Relaxed structures: HfZrN2

One point defect at a time was put into HfZrN2: Hf vacancy; O interstitial. The perfect cell has 36 atoms. Its lattice was held, and the atoms relaxed.

A neutral O interstitial in HfZrN2 (P-6m2), 36-atom cell, relaxed in PBEsol (VASP):
{"group": "R3m", "cell": {"a": 9.425, "c": 16.238}, "sites": [["Hf", "9b", 0.1024, 0.5512, 0.6063], ["Hf", "9b", 0.1101, 0.2202, 0.6072], ["Hf", "9b", 0.1108, 0.5554, 0.94], ["N", "9b", 0.2066, 0.4131, 0.5189], ["N", "9b", 0.2178, 0.1089, 0.3558], ["N", "9b", 0.2208, 0.1104, 0.689], ["N", "9b", 0.2218, 0.1109, 0.191], ["N", "9b", 0.222, 0.4441, 0.6883], ["N", "9b", 0.222, 0.4441, 0.191], ["O", "3a", 0, 0, 0.9064], ["Zr", "3a", 0, 0, 0.107], ["Zr", "3a", 0, 0, 0.44], ["Zr", "3a", 0, 0, 0.7759], ["Zr", "18c", 0.0016, 0.3338, 0.105]]}
